Computed properties of La3RhIn4 (Im-3m)

This crystal was modelled from RhIn (Pm-3m) by replacing 75% of the Rh by La in an ordered pattern.

We optimised the atoms and lattice with plane-wave r2SCAN in our DFT code, keeping the symmetry. We then ran the hybrid HSE06 (our DFT code) and LDA+SOC (VASP) on the result. For comparison we relaxed it with PBEsol (our DFT code).

Computing times, on virtual CPUs of a shared AMD EPYC server
Method | k-points | One run
r2SCAN (our DFT code) | 8×8×8 | 46 s on 1 CPU
r2SCAN (GPAW) | 8×8×8 | not given
PBEsol (our DFT code) | 8×8×8 | 30 s on 1 CPU
LDA+SOC (VASP) | 8×8×8 | not given
HSE06 (our DFT code) | 7×7×7 | 83 s on 12 CPUs
HISS (our DFT code) | 7×7×7 | 48 s on 12 CPUs
RPA@r2SCAN (VASP) | n/a | not given
PBEsol+DMFT (w2dynamics) | 6×6×6 | not given
One run is the wall time to compute the 8-atom cell from scratch, at fixed geometry with those k-points, plus any analysis of its bands, orbitals and charges, which differs between methods. The RPA's time for a cell covers about twenty starts of its program, on the primitive cell and several k-meshes, which count as one run. DMFT's k-points and times are for primitive cells, which can have fewer atoms, and one run covers its bands and all the iterations of its loop.

A machine-learned potential finds that this structure, once disturbed, distorts and gains at least 270 meV per atom. HSE06 tends to make a metal's bands too wide and its moments too large, so a GGA is often nearer to measurement. The density of states is a broadened average over interpolated bands, and can be 20% or more from the value at the Fermi level itself.

data_La3RhIn4
_symmetry_space_group_name_H-M 'Im-3m'
_symmetry_Int_Tables_number 229
_cell_length_a 7.64
_cell_length_b 7.64
_cell_length_c 7.64
_cell_angle_alpha 90
_cell_angle_beta 90
_cell_angle_gamma 90
loop_
_atom_site_label
_atom_site_fract_x
_atom_site_fract_y
_atom_site_fract_z
La1 0 0 0.5
Rh1 0 0 0
In1 0.25 0.25 0.25

Property | Method and value
Formation energy (eV/atom) | r2SCAN gives −0.277, PBEsol gives −0.199
Volume per atom (Å³) | r2SCAN gives 27.87, PBEsol gives 26.52
Density of states within 0.4 eV of E_F (states/eV per atom) | r2SCAN gives 1.03, HSE06 gives 0.85, PBEsol gives 1.08, LDA+SOC gives 1.12

It has no band gap in r2SCAN, and the states at the Fermi level are mainly La d and Rh d. It has none in HSE06 or HISS either. Dynamical mean-field theory (PBEsol+DMFT in w2dynamics; U = 4.5 eV and J = 0.67 eV on Rh d; no 4f states) describes the paramagnet at 600 K. Such results depend on U and J. The paramagnet is a Fermi liquid. It has a mass enhancement of 1.1 and no large unscreened d moment.

At 0 K, PBEsol finds it unstable against strain. The RPA's numerical error is about 5 meV per atom in a crystal with a clear gap and 15 in one without, or at times three times that, so it doesn't resolve smaller differences. In RPA@r2SCAN (VASP), at the r2SCAN geometry, this crystal's formation energy from the elements is −0.205 eV/atom.